Tetragonal MgY2Fe2 from first principles

The starting structure is that of MgY2Ni2 (P4/mbm), with Ni replaced by Fe.

VASP relaxed the atoms and the lattice in PBE, with PBE PAW potentials (Mg, Fe_pv, Y_sv), a 520 eV cutoff, Gaussian smearing of 0.1 eV and 4×4×7 k-points along the computed cell's own vectors. The spins are collinear and spin–orbit coupling is left out, so no moment has an orbital part. An atom's moment is the part within a sphere round it, so the atoms' moments needn't add up to the cell's. In a test, such moments on V to Ni lay typically 0.2 to 0.4 μB from measured ordered moments. In a test, a search of spin orders like the one below ended with antiparallel spins for three in four known antiferromagnets, and with parallel ones for seven in eight ferromagnets.

Computing times, on virtual CPUs of a shared server
Method | k-points | Work | Runs | Total CPU time
PBE (VASP) | 4×4×7 | 1 cell of 10 atoms, relaxed | 6 | 6.7 h
A total includes any relaxation, mostly from another method's geometry, and further runs for band edges, spin states, other properties or references, whose cells and meshes can differ.

The PBE formation energy is against the pure elements, each relaxed by the same method, and has no fitted corrections. In a test on known compounds, such values lay typically 0.05 eV per atom from measured enthalpies, and over 0.18 in one case of ten. It doesn't show whether the crystal is stable against other compounds.

Net spin moment of the 10-atom cell: PBE gives 6.57 μB
Formation energy: PBE gives −0.007 eV/atom
Volume: PBE gives 21.14 Å³ per atom

In PBE the state given has parallel spins, and no gap or one of under 0.1 eV. Its spins started with sizes of 3 μB on Fe. The crystal was first relaxed from a start with parallel spins, and two other patterns of signs were then tried at that geometry. The first state is the one given. The nearest other had antiparallel spins that cancel, and lay 55 meV per atom of Fe above it. An order that wasn't tried may lie lower. The relaxation kept the symmetry of the atoms and their starting spins. Any distortions of under 0.02 Å were then averaged out.

The crystal is tetragonal (P4/mbm). Its 10-atom cell in JSON:
{"lattice_angstrom": [[7.2438, 0.0, 0.0], [0.0, 7.2438, 0.0], [0.0, 0.0, 4.0297]], "species": ["Mg", "Mg", "Fe", "Fe", "Fe", "Fe", "Y", "Y", "Y", "Y"], "fractional": [[0.5, 0.5, 0.0], [0.0, 0.0, 0.0], [0.8908, 0.6092, 0.0], [0.3908, 0.8908, 0.0], [0.6092, 0.1092, 0.0], [0.1092, 0.3908, 0.0], [0.1767, 0.6767, 0.5], [0.6767, 0.8233, 0.5], [0.3233, 0.1767, 0.5], [0.8233, 0.3233, 0.5]]}

Spin moments in μB, in the same order of atoms:
PBE: −0.02 −0.02 2.06 2.06 2.06 2.06 −0.27 −0.27 −0.27 −0.27